InGa4N2Sb3 (R3m)

InGa4N2Sb3 was derived from InGa4P2Sb3 (R3m; itself made from GaSb by substitution) by replacing P by N.

We optimised the atoms and lattice with plane-wave PBEsol in VASP, keeping the symmetry. For comparison we relaxed it with the machine-learned potential PET-OMat-S.

Computing times, on virtual CPUs of a shared server
Method | k-points | One run
PBEsol (VASP) | 9×9×9 | 2.6 min on 6 CPUs
r2SCAN (VASP) | 9×9×9 | 11 min on 8 CPUs
PET-OMat-S | n/a | under 1 s on 1 CPU
One run is the wall time to compute the 10-atom cell from scratch, at fixed geometry with those k-points, plus any analysis of its bands, orbitals and charges, which differs between methods.

A machine-learned potential finds that this structure, once disturbed, distorts and gains at least 88 meV per atom. The density of states is a broadened average over interpolated bands, and can be 20% or more from the value at the Fermi level itself.

The crystal is trigonal (R3m). Its primitive cell in fractional coordinates:
a, b, c = 3.923, 3.923, 16.717 Å; α, β, γ = 96.74°, 90°, 60°
N 0.7482 0.5035 0.7553
N 0.9553 0.0893 0.134
Ga 0.9942 0.0115 0.0173
Ga 0.4062 0.1876 0.7814
Ga 0.7867 0.4265 0.6398
Ga 0.197 0.6059 0.4089
In 0.6116 0.7769 0.1653
Sb 0.3521 0.2958 0.9437
Sb 0.1447 0.7105 0.5658
Sb 0.5538 0.8924 0.3386

At 0 K, PET-OMat-S finds almost no stiffness against one strain. In PBEsol it is unstable against its elements.

Formation energy (eV/atom): PBEsol gives 0.138, PET-OMat-S gives 0.148
Volume per atom (Å³): PBEsol gives 22.07, PET-OMat-S gives 23.12
Density of states at E_F (states/eV per atom): PBEsol gives 0.22

It has no band gap in PBEsol.